K2CoMnF8 (P21/c)

The starting structure is that of RbMnF4 (P21/c), with the Mn on one of its sites replaced by Co, and Rb replaced by K.

VASP relaxed the atoms and the lattice in PBE+U, with PBE PAW potentials (F, K_sv, Mn_pv, Co), a 520 eV cutoff, Gaussian smearing of 0.05 eV, U = 3.9 eV on Mn d, U = 3.32 eV on Co d and 4×3×3 k-points along the computed cell's own vectors. r2SCAN was run once at that geometry, with no U, from the same starting spins. The spins are collinear and spin–orbit coupling is left out, so no moment has an orbital part. An atom's moment is the part within a sphere round it, so the atoms' moments needn't add up to the cell's. In a test, such moments on V to Ni lay typically 0.2 to 0.4 μB from measured ordered moments. In a test, a search of spin orders like the one below ended with antiparallel spins for three in four known antiferromagnets, and with parallel ones for seven in eight ferromagnets.

Computing times, on virtual CPUs of a shared server
Method | k-points | Work | Runs | Total CPU time
PBE+U (VASP) | 4×3×3 | 1 cell of 24 atoms, relaxed | 14 | 27 h
r2SCAN (VASP) | 4×3×3 | 1 cell of 24 atoms, fixed geometry | 1 | 1.8 h
A total includes any relaxation, mostly from another method's geometry, and further runs for band edges, spin states, other properties or references, whose cells and meshes can differ.

The PBE+U formation energy is against the pure elements, each relaxed by the same method but with no U on Mn or Co. It includes the fitted corrections of Wang et al. (2021) that the Materials Project uses: −0.462 eV for each F, −1.668 eV for each Mn and −1.638 eV for each Co. In a test on known compounds, such values lay typically 0.05 eV per atom from measured enthalpies, and over 0.18 in one case of ten. It doesn't show whether the crystal is stable against other compounds.

The crystal is monoclinic (P21/c). Its 24-atom cell in POSCAR format:
K2CoMnF8
1.0
5.87 0 0.0412
0 7.7316 0
-0.0555 0 7.7384
F K Mn Co
16 4 2 2
Direct
0.7136 0.9319 0.9413
0.7097 0.9349 0.5589
0.2903 0.4349 0.9411
0.2903 0.0651 0.4411
0.8857 0.2465 0.9999
0.1143 0.7465 0.5001
0.1143 0.7535 0.0001
0.8857 0.2535 0.4999
0.0942 0.0194 0.7498
0.9058 0.5194 0.7502
0.9058 0.9806 0.2502
0.0942 0.4806 0.2498
0.7136 0.5681 0.4413
0.2864 0.4319 0.5587
0.2864 0.0681 0.0587
0.7097 0.5651 0.0589
0.5159 0.3032 0.252
0.4841 0.8032 0.248
0.4841 0.6968 0.748
0.5159 0.1968 0.752
0 0 0.5
0 0.5 0
0 0 0
0 0.5 0.5

Spin moments in μB, in the same order of atoms:
PBE+U: −0.18 −0.01 −0.01 −0.01 −0.05 −0.05 −0.05 −0.05 −0.05 −0.05 −0.05 −0.05 −0.18 −0.18 −0.18 −0.01 0.00 0.00 0.00 0.00 3.79 3.79 −3.24 −3.24
r2SCAN: 0.19 −0.01 −0.01 −0.01 0.04 0.04 0.04 0.04 0.04 0.04 0.04 0.04 0.19 0.19 0.19 −0.01 0.00 0.00 0.00 0.00 −3.67 −3.67 3.19 3.19

Property | Method and value
Net spin moment of the 24-atom cell | PBE+U gives 0.00 μB, r2SCAN gives 0.01 μB
Formation energy | PBE+U gives −2.771 eV/atom
Volume | PBE+U gives 14.63 Å³ per atom

In PBE+U the state given has antiparallel spins that cancel, and a gap at the computed k-points. Its spins started with sizes of 5 μB on Mn and 4 μB on Co. The crystal was first relaxed from a start with parallel spins, and two other patterns of signs were then tried at that geometry. The lower lay 37 meV per atom of Co or Mn below the first state, so it was relaxed in its turn and is the one given. The first had parallel spins, with a net moment of 16.00 μB for this cell. An order that wasn't tried may lie lower. The same was done from low starting moments on Co, which ended 47 meV per atom higher, with up to 2.0 μB on Co. The relaxation kept the symmetry of the atoms and their starting spins. Any distortions of under 0.02 Å were then averaged out.